Pd5AuSn4 (Immm)

The starting structure is a calculated one from the Alexandria database (agm003653868).

We optimised the atoms and lattice with plane-wave r2SCAN in VASP, keeping the symmetry. For comparison we relaxed it with PBEsol (VASP) and the machine-learned potential MACE-MPA-0.

Computing times, on virtual CPUs of a shared Intel Xeon server
Method | k-points | One run
r2SCAN (VASP) | 9×9×9 | 3.7 min on 12 CPUs
PBEsol (VASP) | 9×9×9 | 2.1 min on 8 CPUs
TM (VASP) | 9×9×9 | 2.4 min on 12 CPUs
MACE-MPA-0 | n/a | under 1 s on 1 CPU
One run is the wall time to compute the 10-atom cell from scratch, at fixed geometry with those k-points, plus any analysis of its bands, orbitals and charges, which differs between methods.

A machine-learned potential finds that this structure, once disturbed, distorts and gains at least 11 meV per atom. The density of states is a broadened average over interpolated bands, and can be 20% or more from the value at the Fermi level itself.

Method | Formation energy (eV/atom) | Volume per atom (Å³) | Bulk modulus (GPa) | Density of states at E_F (states/eV per atom)
r2SCAN | −0.371 | 19.30 | n/a | 0.36
PBEsol | −0.421 | 18.80 | n/a | 0.37
MACE-MPA-0 | −0.418 | 19.74 | 98 | n/a

It has no band gap in r2SCAN.

At 0 K, MACE-MPA-0 finds it unstable, with imaginary vibration in a supercell of 20 atoms (down to 25i cm⁻¹).

The crystal is orthorhombic (Immm). Its primitive cell in extended XYZ format, in Å:
10
Lattice="3.6286 0 0 -1.8143 4.2416 6.2692 1.8143 -4.2416 6.2692" pbc="T T T"
Pd 0 0 0
Pd 1.814 -2.401 8.319
Pd 1.814 2.401 4.219
Pd 1.814 2.401 8.319
Pd 1.814 -2.401 4.219
Sn 0 2.171 6.269
Sn 3.629 -2.171 6.269
Sn 1.814 0 2.987
Sn 1.814 0 9.551
Au 1.814 0 6.269